Relaxed structures: In3NP2

In In3NP2, one P atom in 10 was replaced by O, S or Te. All runs used one cell of 30 atoms, in which the atoms and the lattice relaxed.

In3NP2 (I-4m2), relaxed in vdW-DF3-opt2 (Quantum ESPRESSO):
{"group": "I-4m2", "cell": {"a": 3.988, "c": 16.766}, "sites": [["In", "2a", 0, 0, 0], ["In", "4e", 0, 0, 0.3148], ["N", "2d", 0, 0.5, 0.75], ["P", "4f", 0, 0.5, 0.0924]]}

In3NP2 (I-4m2), relaxed in r2SCAN+rVV10 (our DFT code):
{"group": "I-4m2", "cell": {"a": 3.964, "c": 16.575}, "sites": [["In", "2a", 0, 0, 0], ["In", "4e", 0, 0, 0.3142], ["N", "2d", 0, 0.5, 0.75], ["P", "4f", 0, 0.5, 0.0928]]}

In3NP2 (I-4m2), relaxed in HSE06 (our DFT code):
{"group": "I-4m2", "cell": {"a": 3.974, "c": 16.549}, "sites": [["In", "2a", 0, 0, 0], ["In", "4e", 0, 0, 0.3146], ["N", "2d", 0, 0.5, 0.75], ["P", "4f", 0, 0.5, 0.0928]]}

In3NP2 (I-4m2), relaxed in LDA (SIESTA):
{"group": "I-4m2", "cell": {"a": 3.943, "c": 16.551}, "sites": [["In", "2a", 0, 0, 0], ["In", "4e", 0, 0, 0.3149], ["N", "2d", 0, 0.5, 0.75], ["P", "4f", 0, 0.5, 0.0923]]}

O substituting for P in In3NP2 (I-4m2), 1 in 10, relaxed in r2SCAN (our DFT code):
30
Lattice="-7.8461 3.9188 0 3.922 7.8353 0 1.9621 -5.877 -8.3286" pbc="T T T"
In -1.875 -1.942 -8.326
In 1.875 1.942 -8.326
P 2.022 -3.897 -6.822
P -1.971 0.049 -6.813
P 1.971 -0.049 -6.813
P -2.022 3.897 -6.822
P 1.961 3.918 -6.808
In -0.023 3.889 -5.274
In 3.945 3.946 -5.274
In -3.9 -0.037 -5.204
In 0 0 -5.219
In -3.947 3.956 -5.204
N -0.018 -1.976 -4.126
N -3.923 1.959 -4.146
N 0.018 1.976 -4.126
N 0.008 5.818 -4.13
N -3.932 5.937 -4.13
In -1.965 1.891 -3.078
In -5.881 2.028 -3.078
In -1.962 5.877 -3.083
In 1.965 2.168 -3.026
In 1.957 5.668 -3.026
P -1.841 3.883 -1.546
O 1.961 3.918 -1.513
P -5.837 4.051 -1.535
P 1.913 7.703 -1.535
P -2.083 7.871 -1.546
In 0.221 3.909 -0.109
In -4.145 7.845 -0.109
In 0 0 -0.015

O substituting for P in In3NP2 (I-4m2), 1 in 10, relaxed in PBEsol (our DFT code):
30
Lattice="-7.8115 3.9038 0 3.904 7.8042 0 1.9537 -5.854 -8.2993" pbc="T T T"
In -1.862 -1.934 -8.29
In 1.862 1.934 -8.29
P 2.017 -3.879 -6.8
P 1.961 -0.054 -6.791
P -1.961 0.054 -6.791
P -2.017 3.879 -6.8
P 1.952 3.902 -6.778
In -0.029 3.872 -5.257
In 3.933 3.932 -5.257
In -3.88 -0.037 -5.184
In 0 0 -5.201
In -3.931 3.941 -5.184
N -0.021 -1.968 -4.111
N -3.906 1.952 -4.133
N 0.021 1.968 -4.111
N 0.007 5.793 -4.115
N -3.915 5.915 -4.115
In -1.957 1.882 -3.067
In -5.855 2.022 -3.067
In -1.954 5.854 -3.069
In 1.957 2.147 -3.015
In 1.947 5.657 -3.015
P -1.834 3.866 -1.539
O 1.952 3.902 -1.534
P -5.808 4.03 -1.521
P 1.9 7.678 -1.521
P -2.073 7.842 -1.539
In 0.225 3.893 -0.116
In -4.132 7.815 -0.116
In 0 0 -0.012

O substituting for P in In3NP2 (I-4m2), 1 in 10, relaxed in vdW-DF3-opt2 (Quantum ESPRESSO):
30
Lattice="-7.8757 3.9365 0 3.9356 7.8686 0 1.97 -5.9025 -8.3778" pbc="T T T"
In -1.875 -1.952 -8.365
In 1.875 1.952 -8.365
P 2.034 -3.911 -6.868
P 1.977 -0.055 -6.858
P -1.977 0.055 -6.858
P -2.034 3.911 -6.868
P 1.968 3.934 -6.84
In 0 0 -5.255
In -0.031 3.903 -5.311
In 3.967 3.966 -5.311
In -3.912 -0.039 -5.24
In -3.964 3.975 -5.24
N -3.938 1.968 -4.175
N 0.007 5.839 -4.155
N -3.947 5.966 -4.155
N -0.021 -1.986 -4.149
N 0.021 1.986 -4.149
In -1.975 1.898 -3.091
In -5.901 2.038 -3.091
In -1.97 5.903 -3.093
In 1.974 2.157 -3.036
In 1.962 5.711 -3.036
P -1.851 3.899 -1.553
O 1.968 3.934 -1.551
P -2.089 7.906 -1.553
P -5.854 4.058 -1.53
P 1.914 7.747 -1.53
In 0.225 3.926 -0.12
In -4.165 7.879 -0.12
In 0 0 -0.011

O substituting for P in In3NP2 (I-4m2), 1 in 10, relaxed in r2SCAN+rVV10 (our DFT code):
30
Lattice="-7.8197 3.9047 0 3.9085 7.8067 0 1.9556 -5.8557 -8.2991" pbc="T T T"
In -1.865 -1.934 -8.296
In 1.865 1.934 -8.296
P 2.018 -3.883 -6.798
P 1.963 -0.051 -6.787
P -1.963 0.051 -6.787
P -2.018 3.883 -6.798
P 1.954 3.903 -6.782
In -0.026 3.873 -5.256
In 3.935 3.933 -5.256
In -3.885 -0.039 -5.18
In 0 0 -5.196
In -3.935 3.943 -5.18
N -0.019 -1.968 -4.11
N -3.91 1.952 -4.132
N 0.019 1.968 -4.11
N 0.007 5.795 -4.115
N -3.919 5.917 -4.115
In -1.959 1.88 -3.069
In -5.861 2.024 -3.069
In -1.956 5.856 -3.074
In 1.958 2.166 -3.018
In 1.95 5.641 -3.018
P -1.832 3.867 -1.542
O 1.954 3.903 -1.513
P -5.815 4.041 -1.531
P 1.904 7.67 -1.531
P -2.08 7.844 -1.542
In 0.225 3.895 -0.111
In -4.136 7.816 -0.111
In 0 0 -0.017

O substituting for P in In3NP2 (I-4m2), 1 in 10, relaxed in HSE06 (our DFT code):
30
Lattice="-7.8277 3.9096 0 3.9117 7.815 0 1.958 -5.8623 -8.3286" pbc="T T T"
P 2.011 -3.888 -6.824
P -1.967 0.046 -6.812
P 1.967 -0.046 -6.812
P -2.011 3.888 -6.824
P 1.956 3.908 -6.811
In -0.02 3.878 -5.272
In 3.931 3.937 -5.272
In -3.895 -0.037 -5.207
In 0 0 -5.219
In -3.932 3.946 -5.207
N -0.01 -1.967 -4.128
N -3.914 1.955 -4.148
N 0.01 1.967 -4.128
N 0.007 5.803 -4.13
N -3.923 5.922 -4.13
In -1.963 1.887 -3.077
In -5.865 2.022 -3.077
In -1.958 5.862 -3.085
In 1.957 2.167 -3.029
In 1.955 5.648 -3.029
P -1.84 3.876 -1.546
O 1.956 3.908 -1.484
P -5.827 4.043 -1.54
P 1.911 7.681 -1.54
P -2.076 7.849 -1.546
In 0.213 3.901 -0.105
In -4.129 7.824 -0.105
In 0 0 -0.017
In -3.833 3.925 0
In -0.082 7.799 0

S substituting for P in In3NP2 (I-4m2), 1 in 10, relaxed in r2SCAN (our DFT code):
30
Lattice="-7.9258 3.9682 0 3.9628 7.9361 0 1.9815 -5.9521 -8.41" pbc="T T T"
In 1.926 -1.984 -8.339
In -1.926 1.984 -8.339
P 1.996 -3.991 -6.852
P -1.993 -0.021 -6.851
P 1.993 0.021 -6.851
P -1.996 3.991 -6.852
P 1.981 3.968 -6.868
In -3.966 0.006 -5.265
In 0 0 -5.289
In -3.96 3.962 -5.265
In 0.001 3.97 -5.297
In 3.961 3.966 -5.297
N -0.006 -1.996 -4.207
N -3.963 1.984 -4.194
N 0.006 1.996 -4.207
N 0.003 5.939 -4.199
N -3.966 5.965 -4.199
In 1.981 1.958 -3.187
In 1.982 5.978 -3.187
In -5.948 2.007 -3.126
In -1.978 1.961 -3.126
In -1.981 5.952 -3.125
P -5.931 4.004 -1.556
P -1.947 3.957 -1.569
P -2.016 7.948 -1.569
P 1.968 7.9 -1.556
S 1.981 3.968 -1.526
In 0 0 -0.02
In -3.939 3.961 -0.013
In -0.024 7.944 -0.013

S substituting for P in In3NP2 (I-4m2), 1 in 10, relaxed in PBEsol (our DFT code):
30
Lattice="-7.8904 3.9502 0 3.945 7.8999 0 1.9727 -5.925 -8.3794" pbc="T T T"
In 1.922 -1.975 -8.31
In -1.922 1.975 -8.31
P 1.989 -3.974 -6.829
P -1.985 -0.023 -6.826
P 1.985 0.023 -6.826
P 1.972 3.95 -6.842
P -1.989 3.974 -6.829
In 0 0 -5.271
In 3.946 3.949 -5.28
In -0.001 3.951 -5.28
In -3.948 0.005 -5.245
In -3.943 3.946 -5.245
N -0.005 -1.986 -4.192
N -3.945 1.975 -4.178
N 0.005 1.986 -4.192
N -3.947 5.94 -4.184
N 0.001 5.91 -4.184
In 1.972 1.951 -3.172
In 1.973 5.949 -3.172
In -5.922 2 -3.114
In -1.969 1.95 -3.114
In -1.973 5.925 -3.112
P -1.937 3.937 -1.564
P -2.008 7.913 -1.564
S 1.972 3.95 -1.52
P -5.902 3.986 -1.549
P 1.957 7.864 -1.549
In 0 0 -0.022
In -3.918 3.942 -0.013
In -0.028 7.908 -0.013

S substituting for P in In3NP2 (I-4m2), 1 in 10, relaxed in vdW-DF3-opt2 (Quantum ESPRESSO):
30
Lattice="-7.9544 3.9828 0 3.977 7.9652 0 1.9887 -5.974 -8.4605" pbc="T T T"
In 1.936 -1.991 -8.389
In -1.936 1.991 -8.389
P 2.004 -4.008 -6.897
P -2.002 -0.024 -6.894
P 2.002 0.024 -6.894
P -2.004 4.008 -6.897
P 1.988 3.983 -6.911
In -3.98 0.005 -5.302
In 0 0 -5.33
In -3.974 3.977 -5.302
In 0 3.985 -5.336
In 3.977 3.981 -5.336
N -0.005 -2.003 -4.234
N -3.977 1.991 -4.219
N 0.005 2.003 -4.234
N -3.979 5.988 -4.225
N 0.001 5.96 -4.225
In 1.988 1.964 -3.197
In 1.989 6.001 -3.197
In -5.97 2.016 -3.138
In -1.984 1.967 -3.138
In -1.989 5.974 -3.136
P -5.95 4.017 -1.561
P -1.953 3.97 -1.576
P 1.973 7.931 -1.561
P -2.025 7.978 -1.576
S 1.988 3.983 -1.533
In 0 0 -0.022
In -3.949 3.974 -0.013
In -0.028 7.974 -0.013

S substituting for P in In3NP2 (I-4m2), 1 in 10, relaxed in r2SCAN+rVV10 (our DFT code):
30
Lattice="-7.9 3.9548 0 3.9499 7.9093 0 1.9751 -5.932 -8.3769" pbc="T T T"
In 1.922 -1.977 -8.306
In -1.922 1.977 -8.306
P 1.991 -3.978 -6.824
P -1.987 -0.022 -6.821
P 1.987 0.022 -6.821
P -1.991 3.978 -6.824
P 1.975 3.955 -6.839
In 0 0 -5.265
In 0 3.957 -5.275
In 3.95 3.953 -5.275
In -3.953 0.005 -5.24
In -3.947 3.95 -5.24
N -0.005 -1.989 -4.19
N -3.95 1.977 -4.177
N 0.005 1.989 -4.19
N -3.952 5.946 -4.182
N 0.002 5.918 -4.182
In 1.974 1.955 -3.177
In 1.976 5.954 -3.177
In -5.929 2.002 -3.116
In -1.971 1.953 -3.116
In -1.975 5.932 -3.116
P -1.938 3.942 -1.565
P -5.911 3.993 -1.552
P -2.012 7.922 -1.565
P 1.96 7.871 -1.552
S 1.975 3.955 -1.521
In 0 0 -0.022
In -3.924 3.947 -0.014
In -0.026 7.917 -0.014

S substituting for P in In3NP2 (I-4m2), 1 in 10, relaxed in HSE06 (our DFT code):
30
Lattice="-7.9232 3.9515 0 3.9625 7.9049 0 1.9803 -5.9282 -8.4052" pbc="T T T"
In 1.926 -1.976 -8.336
In -1.926 1.976 -8.336
P 1.981 3.952 -6.859
P 1.995 -3.975 -6.845
P -1.992 -0.022 -6.843
P 1.992 0.022 -6.843
P -1.995 3.975 -6.845
In -3.965 0.007 -5.267
In 0 0 -5.288
In -3.959 3.944 -5.267
In 3.961 3.95 -5.296
In 0.002 3.955 -5.296
N -0.011 -1.989 -4.202
N -3.962 1.976 -4.192
N 0.011 1.989 -4.202
N -3.962 5.939 -4.195
N 0.002 5.917 -4.195
In 1.983 1.95 -3.188
In 1.979 5.955 -3.188
In -5.948 1.998 -3.13
In -1.975 1.954 -3.13
In -1.98 5.928 -3.125
P -1.947 3.94 -1.564
P -5.929 3.987 -1.553
P -2.014 7.916 -1.564
P 1.968 7.87 -1.553
S 1.981 3.952 -1.52
In 0 0 -0.024
In -3.938 3.943 -0.015
In -0.022 7.913 -0.015

Te substituting for P in In3NP2 (I-4m2), 1 in 10, relaxed in r2SCAN (our DFT code):
30
Lattice="-7.996 3.9964 0 3.9979 7.9928 0 1.999 -5.9946 -8.4607" pbc="T T T"
In 1.737 -1.993 -8.264
In -1.737 1.993 -8.264
P 1.974 -4.047 -6.869
P -2.002 -0.059 -6.867
P 2.002 0.059 -6.867
P -1.974 4.047 -6.869
P 1.999 3.996 -6.909
In -4.02 0.038 -5.321
In 0 0 -5.322
In -3.976 3.958 -5.321
In 0.021 4.024 -5.31
In 3.977 3.968 -5.31
N 0.017 -2.007 -4.259
N -0.017 2.007 -4.259
N -3.991 5.964 -4.252
N -0.007 6.025 -4.252
N -3.998 1.998 -4.226
In 1.994 1.848 -3.298
In 2.004 6.145 -3.298
In -6.002 1.986 -3.151
In -1.994 2.01 -3.151
In -1.999 5.995 -3.156
P -6.013 3.978 -1.584
P -2.036 4.005 -1.576
P -1.962 7.984 -1.576
P 2.015 8.011 -1.584
Te 1.999 3.996 -1.482
In 0 0 -0.032
In -4.033 3.981 -0.026
In 0.035 8.008 -0.026

Te substituting for P in In3NP2 (I-4m2), 1 in 10, relaxed in PBEsol (our DFT code):
30
Lattice="-7.9589 3.9775 0 3.9791 7.9543 0 1.9899 -5.9659 -8.4293" pbc="T T T"
In 1.728 -1.982 -8.23
In -1.728 1.983 -8.23
P 1.99 3.977 -6.886
P 1.965 -4.032 -6.844
P -1.994 -0.064 -6.841
P 1.994 0.064 -6.841
P -1.965 4.032 -6.844
In -4.001 0.038 -5.301
In 0 0 -5.303
In -3.958 3.94 -5.301
In 3.958 3.95 -5.292
In 0.021 4.005 -5.292
N 0.018 -1.999 -4.244
N -3.979 1.989 -4.209
N -0.018 1.999 -4.244
N -3.972 5.937 -4.236
N -0.008 5.995 -4.236
In 1.984 1.843 -3.283
In 1.995 6.111 -3.283
In -5.975 1.978 -3.139
In -1.984 2 -3.139
In -1.99 5.966 -3.144
P -5.984 3.961 -1.578
P -2.025 3.986 -1.572
P -1.955 7.946 -1.572
P 2.004 7.971 -1.578
Te 1.99 3.977 -1.469
In 0 0 -0.035
In -4.012 3.961 -0.028
In 0.032 7.971 -0.028

Te substituting for P in In3NP2 (I-4m2), 1 in 10, relaxed in vdW-DF3-opt2 (Quantum ESPRESSO):
30
Lattice="-8.024 4.0104 0 4.0118 8.0203 0 2.0061 -6.0154 -8.5122" pbc="T T T"
In 1.743 -1.999 -8.31
In -1.743 1.999 -8.31
P 2.006 4.01 -6.957
P 1.981 -4.066 -6.914
P -2.011 -0.064 -6.911
P 2.011 0.064 -6.911
P -1.981 4.066 -6.914
In -4.034 0.04 -5.359
In 0 0 -5.362
In -3.99 3.971 -5.359
In 0.022 4.04 -5.351
In 3.99 3.981 -5.351
N 0.018 -2.016 -4.287
N -0.018 2.016 -4.287
N -4.005 5.984 -4.278
N -0.007 6.046 -4.278
N -4.012 2.005 -4.249
In 2 1.86 -3.308
In 2.012 6.161 -3.308
In -6.025 1.993 -3.163
In -1.999 2.018 -3.163
In -2.006 6.015 -3.168
P -6.033 3.993 -1.592
P -2.041 4.02 -1.584
P -1.971 8.011 -1.584
P 2.021 8.038 -1.592
Te 2.006 4.01 -1.48
In 0 0 -0.036
In -4.046 3.994 -0.029
In 0.033 8.037 -0.029

Te substituting for P in In3NP2 (I-4m2), 1 in 10, relaxed in r2SCAN+rVV10 (our DFT code):
30
Lattice="-7.9697 3.9828 0 3.9848 7.9655 0 1.9925 -5.9741 -8.4252" pbc="T T T"
In 1.728 -1.985 -8.226
In -1.728 1.985 -8.226
P 1.992 3.983 -6.879
P 1.968 -4.035 -6.839
P -1.996 -0.062 -6.836
P 1.996 0.062 -6.836
P -1.968 4.035 -6.839
In -4.007 0.038 -5.295
In 0 0 -5.295
In -3.963 3.945 -5.295
In 0.021 4.011 -5.285
In 3.964 3.954 -5.285
N 0.018 -2.002 -4.241
N -3.985 1.991 -4.207
N -0.018 2.002 -4.241
N -3.977 5.944 -4.233
N -0.008 6.004 -4.233
In 1.987 1.845 -3.287
In 1.998 6.12 -3.287
In -5.983 1.979 -3.141
In -1.987 2.004 -3.141
In -1.992 5.974 -3.147
P -5.994 3.966 -1.58
P -2.029 3.992 -1.572
P -1.956 7.956 -1.572
P 2.009 7.982 -1.58
Te 1.992 3.983 -1.472
In 0 0 -0.034
In -4.021 3.967 -0.028
In 0.036 7.981 -0.028

Te substituting for P in In3NP2 (I-4m2), 1 in 10, relaxed in HSE06 (our DFT code):
30
Lattice="-7.9984 3.9792 0 4.0006 7.9611 0 1.9989 -5.9701 -8.4484" pbc="T T T"
In 1.741 -1.986 -8.26
In -1.741 1.986 -8.26
P 1.975 -4.028 -6.854
P -2.003 -0.056 -6.855
P 2.003 0.056 -6.855
P -1.975 4.028 -6.854
P 2 3.981 -6.892
In -4.02 0.036 -5.315
In 0 0 -5.319
In -3.979 3.944 -5.315
In 0.02 4.007 -5.306
In 3.98 3.954 -5.306
N 0.024 -1.996 -4.25
N -3.999 1.99 -4.219
N -0.024 1.996 -4.25
N -3.998 5.942 -4.244
N 0 5.999 -4.244
In 1.99 1.845 -3.299
In 2.011 6.117 -3.299
In -1.999 5.97 -3.162
In -6.001 1.981 -3.146
In -1.997 1.999 -3.146
P -6.015 3.967 -1.576
P -2.038 3.99 -1.571
P -1.96 7.951 -1.571
P 2.018 7.974 -1.576
Te 2 3.981 -1.477
In 0 0 -0.03
In -4.034 3.965 -0.026
In 0.036 7.975 -0.026

Te substituting for P in In3NP2 (I-4m2), 1 in 10, relaxed in LDA (SIESTA):
30
Lattice="-7.9311 3.9644 0 3.9654 7.9283 0 1.9829 -5.9464 -8.3998" pbc="T T T"
In 1.727 -1.977 -8.207
In -1.727 1.977 -8.207
P 1.983 3.964 -6.866
P 1.959 -4.018 -6.824
P -1.987 -0.061 -6.823
P 1.987 0.061 -6.823
P -1.959 4.018 -6.824
In -3.986 0.038 -5.291
In 0 0 -5.292
In -3.946 3.926 -5.291
In 3.944 3.936 -5.282
In 0.021 3.992 -5.282
N 0.018 -1.993 -4.229
N -3.966 1.982 -4.193
N -0.018 1.993 -4.229
N -3.958 5.916 -4.222
N -0.007 5.977 -4.222
In 1.977 1.832 -3.259
In 1.989 6.096 -3.259
In -5.955 1.971 -3.12
In -1.976 1.993 -3.12
In -1.983 5.946 -3.126
P -5.962 3.945 -1.564
P -2.018 3.973 -1.565
P -1.948 7.92 -1.565
P 1.996 7.948 -1.564
Te 1.983 3.964 -1.465
In 0 0 -0.032
In -3.994 3.949 -0.026
In 0.028 7.944 -0.026
